Relaxed structures: BaCu2As2

Shear strain was applied to BaCu2As2 between [001] and [100]. The strain is the decrease of the right angle between them, in hundredths of a radian. Only the atoms relaxed in the strained cells.

BaCu2As2 (P4/nmm), relaxed in LDA (VASP):
{"group": "P4/nmm", "origin": 2, "cell": {"a": 4.344, "c": 9.895}, "sites": [["As", "2b", 0.25, 0.75, 0.5], ["As", "2c", 0.25, 0.25, 0.1263], ["Ba", "2c", 0.25, 0.25, 0.7554], ["Cu", "2a", 0.25, 0.75, 0], ["Cu", "2c", 0.25, 0.25, 0.3794]]}

BaCu2As2 (P4/nmm), relaxed in rMS-RPBEl (VASP):
{"group": "P4/nmm", "origin": 2, "cell": {"a": 4.418, "c": 10.17}, "sites": [["As", "2b", 0.25, 0.75, 0.5], ["As", "2c", 0.25, 0.25, 0.1262], ["Ba", "2c", 0.25, 0.25, 0.755], ["Cu", "2a", 0.25, 0.75, 0], ["Cu", "2c", 0.25, 0.25, 0.3826]]}

BaCu2As2 (P4/nmm), relaxed in r2SCAN+SOC (our DFT code):
{"group": "P4/nmm", "origin": 2, "cell": {"a": 4.436, "c": 10.115}, "sites": [["As", "2b", 0.25, 0.75, 0.5], ["As", "2c", 0.25, 0.25, 0.1266], ["Ba", "2c", 0.25, 0.25, 0.7551], ["Cu", "2a", 0.25, 0.75, 0], ["Cu", "2c", 0.25, 0.25, 0.3829]]}

BaCu2As2 (P4/nmm), relaxed in HSE03 (our DFT code):
{"group": "P4/nmm", "origin": 2, "cell": {"a": 4.42, "c": 10.266}, "sites": [["As", "2b", 0.25, 0.75, 0.5], ["As", "2c", 0.25, 0.25, 0.1276], ["Ba", "2c", 0.25, 0.25, 0.7568], ["Cu", "2a", 0.25, 0.75, 0], ["Cu", "2c", 0.25, 0.25, 0.3773]]}

BaCu2As2 (P4/nmm), +1.2% shear strain between [001] and [100], relaxed in r2SCAN (our DFT code):
{"group": "P2_1/m", "cell": {"a": 4.436, "b": 4.436, "c": 10.116, "beta": 90.69}, "sites": [["As", "2e", 0.2496, 0.25, 0.5], ["As", "2e", 0.2497, 0.75, 0.1266], ["Ba", "2e", 0.2496, 0.75, 0.7551], ["Cu", "2e", 0.2501, 0.75, 0.3829], ["Cu", "2e", 0.2505, 0.25, 0]]}

BaCu2As2 (P4/nmm), +1.2% shear strain between [001] and [100], relaxed in PBEsol (our DFT code):
{"group": "P2_1/m", "cell": {"a": 4.378, "b": 4.377, "c": 9.99, "beta": 90.69}, "sites": [["As", "2e", 0.2493, 0.75, 0.1266], ["As", "2e", 0.2495, 0.25, 0.5], ["Ba", "2e", 0.2495, 0.75, 0.7549], ["Cu", "2e", 0.2499, 0.75, 0.3799], ["Cu", "2e", 0.2522, 0.25, 0]]}

BaCu2As2 (P4/nmm), +1.2% shear strain between [001] and [100], relaxed in rMS-RPBEl (VASP):
{"group": "P2_1/m", "cell": {"a": 4.418, "b": 4.418, "c": 10.17, "beta": 90.69}, "sites": [["As", "2e", 0.2493, 0.25, 0.5], ["As", "2e", 0.2498, 0.75, 0.1262], ["Ba", "2e", 0.2494, 0.75, 0.755], ["Cu", "2e", 0.2502, 0.75, 0.3828], ["Cu", "2e", 0.2509, 0.25, 0]]}

BaCu2As2 (P4/nmm), +1.2% shear strain between [001] and [100], relaxed in r2SCAN+SOC (our DFT code):
{"group": "P2_1/m", "cell": {"a": 4.436, "b": 4.436, "c": 10.115, "beta": 90.69}, "sites": [["As", "2e", 0.2495, 0.25, 0.5], ["As", "2e", 0.2502, 0.75, 0.1266], ["Ba", "2e", 0.2494, 0.75, 0.7551], ["Cu", "2e", 0.25, 0.25, 0], ["Cu", "2e", 0.2501, 0.75, 0.3829]]}

BaCu2As2 (P4/nmm), +1.2% shear strain between [001] and [100], relaxed in HSE03 (our DFT code):
{"group": "P2_1/m", "cell": {"a": 4.42, "b": 4.42, "c": 10.27, "beta": 90.69}, "sites": [["As", "2e", 0.2492, 0.25, 0.5], ["As", "2e", 0.2505, 0.75, 0.1276], ["Ba", "2e", 0.2491, 0.75, 0.7569], ["Cu", "2e", 0.2501, 0.25, 0], ["Cu", "2e", 0.2507, 0.75, 0.3773]]}

BaCu2As2 (P4/nmm), +1.2% shear strain between [001] and [100], relaxed in LDA (SIESTA):
{"group": "P2_1/m", "cell": {"a": 4.364, "b": 4.364, "c": 9.929, "beta": 90.69}, "sites": [["As", "2e", 0.2491, 0.75, 0.1268], ["As", "2e", 0.2495, 0.25, 0.5], ["Ba", "2e", 0.2494, 0.75, 0.7546], ["Cu", "2e", 0.2498, 0.75, 0.3778], ["Cu", "2e", 0.2528, 0.25, 0]]}

BaCu2As2 (P4/nmm), +2.4% shear strain between [001] and [100], relaxed in r2SCAN (our DFT code):
{"group": "P2_1/m", "cell": {"a": 4.436, "b": 4.436, "c": 10.116, "beta": 91.38}, "sites": [["As", "2e", 0.2491, 0.25, 0.5001], ["As", "2e", 0.2496, 0.75, 0.1266], ["Ba", "2e", 0.2491, 0.75, 0.7552], ["Cu", "2e", 0.2502, 0.75, 0.3829], ["Cu", "2e", 0.2509, 0.25, 0]]}

BaCu2As2 (P4/nmm), +2.4% shear strain between [001] and [100], relaxed in PBEsol (our DFT code):
{"group": "P2_1/m", "cell": {"a": 4.378, "b": 4.377, "c": 9.991, "beta": 91.38}, "sites": [["As", "2e", 0.2486, 0.75, 0.1266], ["As", "2e", 0.249, 0.25, 0.5001], ["Ba", "2e", 0.2489, 0.75, 0.7549], ["Cu", "2e", 0.2497, 0.75, 0.3799], ["Cu", "2e", 0.2544, 0.25, 0.9999]]}

BaCu2As2 (P4/nmm), +2.4% shear strain between [001] and [100], relaxed in rMS-RPBEl (VASP):
{"group": "P2_1/m", "cell": {"a": 4.418, "b": 4.418, "c": 10.17, "beta": 91.38}, "sites": [["As", "2e", 0.2488, 0.25, 0.5001], ["As", "2e", 0.2497, 0.75, 0.1263], ["Ba", "2e", 0.249, 0.75, 0.755], ["Cu", "2e", 0.2501, 0.75, 0.383], ["Cu", "2e", 0.2514, 0.25, 0.0001]]}

BaCu2As2 (P4/nmm), +2.4% shear strain between [001] and [100], relaxed in r2SCAN+SOC (our DFT code):
{"group": "P2_1/m", "cell": {"a": 4.436, "b": 4.436, "c": 10.116, "beta": 91.38}, "sites": [["As", "2e", 0.249, 0.25, 0.5001], ["As", "2e", 0.2504, 0.75, 0.1267], ["Ba", "2e", 0.2489, 0.75, 0.7551], ["Cu", "2e", 0.2502, 0.75, 0.3828], ["Cu", "2e", 0.2502, 0.25, 0]]}

BaCu2As2 (P4/nmm), +2.4% shear strain between [001] and [100], relaxed in HSE03 (our DFT code):
{"group": "P2_1/m", "cell": {"a": 4.42, "b": 4.42, "c": 10.271, "beta": 91.38}, "sites": [["As", "2e", 0.2484, 0.25, 0.5], ["As", "2e", 0.2509, 0.75, 0.1276], ["Ba", "2e", 0.2482, 0.75, 0.757], ["Cu", "2e", 0.2503, 0.25, 0], ["Cu", "2e", 0.2515, 0.75, 0.3773]]}

BaCu2As2 (P4/nmm), +2.4% shear strain between [001] and [100], relaxed in LDA (SIESTA):
{"group": "P2_1/m", "cell": {"a": 4.364, "b": 4.364, "c": 9.93, "beta": 91.38}, "sites": [["As", "2e", 0.2482, 0.75, 0.1268], ["As", "2e", 0.249, 0.25, 0.5001], ["Ba", "2e", 0.2488, 0.75, 0.7546], ["Cu", "2e", 0.2497, 0.75, 0.3778], ["Cu", "2e", 0.2552, 0.25, 0.9999]]}

BaCu2As2 (P4/nmm), +3.6% shear strain between [001] and [100], relaxed in r2SCAN (our DFT code):
{"group": "P2_1/m", "cell": {"a": 4.436, "b": 4.436, "c": 10.117, "beta": 92.06}, "sites": [["As", "2e", 0.2485, 0.25, 0.5001], ["As", "2e", 0.25, 0.75, 0.1267], ["Ba", "2e", 0.2485, 0.75, 0.7552], ["Cu", "2e", 0.2503, 0.75, 0.3829], ["Cu", "2e", 0.2508, 0.25, 0]]}

BaCu2As2 (P4/nmm), +3.6% shear strain between [001] and [100], relaxed in PBEsol (our DFT code):
{"group": "P2_1/m", "cell": {"a": 4.378, "b": 4.377, "c": 9.992, "beta": 92.06}, "sites": [["As", "2e", 0.2474, 0.75, 0.1266], ["As", "2e", 0.2486, 0.25, 0.5002], ["Ba", "2e", 0.2485, 0.75, 0.7549], ["Cu", "2e", 0.2495, 0.75, 0.3799], ["Cu", "2e", 0.257, 0.25, 0.9998]]}

BaCu2As2 (P4/nmm), +3.6% shear strain between [001] and [100], relaxed in LDA (VASP):
{"group": "P2_1/m", "cell": {"a": 4.344, "b": 4.344, "c": 9.897, "beta": 92.06}, "sites": [["As", "2e", 0.2466, 0.75, 0.1263], ["As", "2e", 0.2487, 0.25, 0.5002], ["Ba", "2e", 0.2485, 0.75, 0.7554], ["Cu", "2e", 0.2493, 0.75, 0.3793], ["Cu", "2e", 0.2583, 0.25, 0.9998]]}

BaCu2As2 (P4/nmm), +3.6% shear strain between [001] and [100], relaxed in rMS-RPBEl (VASP):
{"group": "P2_1/m", "cell": {"a": 4.418, "b": 4.418, "c": 10.171, "beta": 92.06}, "sites": [["As", "2e", 0.2481, 0.25, 0.5001], ["As", "2e", 0.25, 0.75, 0.1263], ["Ba", "2e", 0.2483, 0.75, 0.7551], ["Cu", "2e", 0.2502, 0.75, 0.383], ["Cu", "2e", 0.2515, 0.25, 0.0001]]}

BaCu2As2 (P4/nmm), +3.6% shear strain between [001] and [100], relaxed in r2SCAN+SOC (our DFT code):
{"group": "P2_1/m", "cell": {"a": 4.436, "b": 4.436, "c": 10.117, "beta": 92.06}, "sites": [["As", "2e", 0.2485, 0.25, 0.5001], ["As", "2e", 0.2501, 0.75, 0.1267], ["Ba", "2e", 0.2484, 0.75, 0.7552], ["Cu", "2e", 0.2502, 0.75, 0.3828], ["Cu", "2e", 0.2509, 0.25, 0]]}

BaCu2As2 (P4/nmm), +3.6% shear strain between [001] and [100], relaxed in HSE06 (our DFT code):
{"group": "P2_1/m", "cell": {"a": 4.411, "b": 4.41, "c": 10.284, "beta": 92.06}, "sites": [["As", "2e", 0.2475, 0.25, 0.5001], ["As", "2e", 0.251, 0.75, 0.1278], ["Ba", "2e", 0.2471, 0.75, 0.7573], ["Cu", "2e", 0.2513, 0.25, 0], ["Cu", "2e", 0.2523, 0.75, 0.3766]]}

BaCu2As2 (P4/nmm), +3.6% shear strain between [001] and [100], relaxed in HSE03 (our DFT code):
{"group": "P2_1/m", "cell": {"a": 4.42, "b": 4.42, "c": 10.272, "beta": 92.06}, "sites": [["As", "2e", 0.2475, 0.25, 0.5001], ["As", "2e", 0.2511, 0.75, 0.1276], ["Ba", "2e", 0.2473, 0.75, 0.757], ["Cu", "2e", 0.2511, 0.25, 0], ["Cu", "2e", 0.2521, 0.75, 0.3772]]}
